CoNiAl3 (Imm2)

The starting structure is that of Al (Fm-3m), with 1/5 of the Al replaced by Ni and 1/5 of the Al replaced by Co in one ordered arrangement.

VASP relaxed the cell in PBEsol, with PBE PAW potentials (Al, Co, Ni), a 450 eV cutoff, Gaussian smearing of 0.1 eV. A copy was also relaxed with the machine-learned potential MACE-MPA-0.

Computing times, on virtual CPUs of a shared Intel Xeon server
Method | k-points | One run
PBEsol (VASP) | 14×14×14 | 2.7 min on 1 CPU
MACE-MPA-0 | n/a | under 1 s on 1 CPU
One run is the wall time to compute the 5-atom cell from scratch, at fixed geometry with those k-points, plus any analysis of its bands, orbitals and charges, which differs between methods.

The properties listed below are for a state with no moment on Co or Ni. The density of states is a broadened average over interpolated bands, and can be 20% or more from the value at the Fermi level itself.

Property | PBEsol | MACE-MPA-0
Formation energy (eV/atom) | −0.298 | −0.305
Volume per atom (Å³) | 12.94 | 13.18
Bulk modulus (GPa) | n/a | 124
Density of states at E_F (states/eV per atom) | 0.60 | n/a

It has no band gap in PBEsol, and the states at the Fermi level are mainly Co d and Ni d. The force field EAM has no result, as it relaxes the parent to another structure.

At 0 K, MACE-MPA-0 finds no imaginary vibration in a supercell of 80 atoms.

The crystal is orthorhombic (Imm2). Its primitive cell in extended XYZ format, in Å:
5
Lattice="-2.7765 0 0 0 3.651 0 1.3882 -1.8255 -6.3838" pbc="T T T"
Al 0 0 -2.258
Al -1.388 1.826 -3.844
Al 0 0 -5.407
Co -1.388 1.826 -6.234
Ni -1.388 1.826 -1.408